Relaxed structures: CuCl

In CuCl, a fraction x of the Cl atoms was replaced by Br. Every composition used one cell of 12 atoms with 6 of these sites, and the atoms and the lattice relaxed.

CuCl (P63mc), relaxed in LDA (SIESTA):
{"group": "P6_3mc", "cell": {"a": 3.679, "c": 6.146}, "sites": [["Cl", "2b", "1/3", "2/3", 0.4961], ["Cu", "2b", "1/3", "2/3", 0.1289]]}

Cu6BrCl5 (P31m), relaxed in LDA (SIESTA):
{"group": "P31m", "cell": {"a": 6.437, "c": 6.193}, "sites": [["Br", "1a", 0, 0, 0.5058], ["Cl", "2b", "1/3", "2/3", 0.5051], ["Cl", "3c", 0, 0.6619, 0.0015], ["Cu", "1a", 0, 0, 0.8948], ["Cu", "2b", "1/3", "2/3", 0.8703], ["Cu", "3c", 0, 0.65, 0.3646]]}

Cu2BrCl (Cm), relaxed in PBE (VASP):
{"group": "Cm", "cell": {"a": 6.813, "b": 11.774, "c": 6.482, "beta": 90.01}, "sites": [["Br", "2a", 0.3373, 0, 0.0022], ["Br", "4b", 0.1646, 0.1688, 0.5035], ["Cl", "2a", 0.1715, 0.5, 0.5024], ["Cl", "4b", 0.3311, 0.3355, 0.0002], ["Cu", "2a", 0.1783, 0.5, 0.8636], ["Cu", "2a", 0.347, 0, 0.3831], ["Cu", "4b", 0.1594, 0.1729, 0.8854], ["Cu", "4b", 0.3278, 0.3398, 0.3602]]}

Cu2BrCl (Cm), relaxed in LDA (SIESTA):
{"group": "Cm", "cell": {"a": 6.579, "b": 11.347, "c": 6.297, "beta": 90.01}, "sites": [["Br", "2a", 0.1633, 0.5, 0.0016], ["Br", "4b", 0.3356, 0.3312, 0.5042], ["Cl", "2a", 0.3275, 0, 0.5055], ["Cl", "4b", 0.1688, 0.1642, 0.0007], ["Cu", "2a", 0.1483, 0.5, 0.3814], ["Cu", "2a", 0.3192, 0, 0.8643], ["Cu", "4b", 0.1739, 0.1586, 0.3576], ["Cu", "4b", 0.3425, 0.325, 0.886]]}

Cu6Br5Cl (P31m), relaxed in LDA (SIESTA):
{"group": "P31m", "cell": {"a": 6.695, "c": 6.406}, "sites": [["Br", "2b", "1/3", "2/3", 0.0003], ["Br", "3c", 0, 0.3288, 0.5041], ["Cl", "1a", 0, 0, 0.0008], ["Cu", "1a", 0, 0, 0.3521], ["Cu", "2b", "1/3", "2/3", 0.3734], ["Cu", "3c", 0, 0.3174, 0.8792]]}

CuBr (P63mc), relaxed in LDA (SIESTA):
{"group": "P6_3mc", "cell": {"a": 3.902, "c": 6.461}, "sites": [["Br", "2b", "1/3", "2/3", 0.5022], ["Cu", "2b", "1/3", "2/3", 0.8728]]}
